Computed properties of Ni4SeTe3 (R3m)

Ni4SeTe3 was derived from Mg4SeTe3 (R3m) by replacing Mg by Ni.

Method
We optimised the atoms and lattice with plane-wave r2SCAN in our DFT code, keeping the symmetry. For comparison we relaxed it with the hybrid HSE06 (our DFT code) and PBEsol (our DFT code).

Computing times, on virtual CPUs of a shared AMD EPYC server
Method | k-points | One run
r2SCAN (our DFT code) | 11×11×11 | 2.8 min on 2 CPUs
PBEsol (our DFT code) | 11×11×11 | 2.7 min on 1 CPU
rSCAN (VASP) | 11×11×11 | not given
TASK (VASP) | 11×11×11 | not given
HISS (our DFT code) | 10×10×10 | 2.4 min on 16 CPUs
HSE06 (our DFT code) | 10×10×10 | 2.2 min on 16 CPUs
One run is the wall time to compute the 8-atom cell from scratch, at fixed geometry with those k-points, plus any analysis of its bands, orbitals and charges, which differs between methods.

A machine-learned potential finds that this structure, once disturbed, distorts and gains at least 7 meV per atom. The properties listed below are for a state with no moment on Ni. HSE06 tends to make a metal's bands too wide and its moments too large, so a GGA is often nearer to measurement. The density of states is a broadened average over interpolated bands, and can be 20% or more from the value at the Fermi level itself.

Structure
data_Ni4SeTe3
_symmetry_space_group_name_H-M 'R3m'
_symmetry_Int_Tables_number 160
_cell_length_a 3.923
_cell_length_b 3.923
_cell_length_c 38.688
_cell_angle_alpha 90
_cell_angle_beta 90
_cell_angle_gamma 120
loop_
_atom_site_label
_atom_site_fract_x
_atom_site_fract_y
_atom_site_fract_z
Ni1 0 0 0.0021
Ni2 0 0 0.2478
Ni3 0 0 0.4943
Ni4 0 0 0.7382
Se1 0 0 0.6796
Te1 0 0 0.1843
Te2 0 0 0.4309
Te3 0 0 0.9381

Properties
Formation energy (eV/atom): r2SCAN gives −0.113, HSE06 gives −0.070, PBEsol gives −0.081
Volume per atom (Å³): r2SCAN gives 21.48, HSE06 gives 20.97, PBEsol gives 20.93
Density of states at E_F (states/eV per atom): r2SCAN gives 0.89, HSE06 gives 0.51, PBEsol gives 0.88
Highest phonon at Γ (cm⁻¹): r2SCAN gives 266, PBEsol gives 274

It has no band gap in r2SCAN, and the states at the Fermi level are mainly Ni d and Te p. It has none in HISS or HSE06 either.

Stability
At 0 K, r2SCAN finds no imaginary vibration at the zone centre, though PBEsol finds a vibration that is very soft or unstable.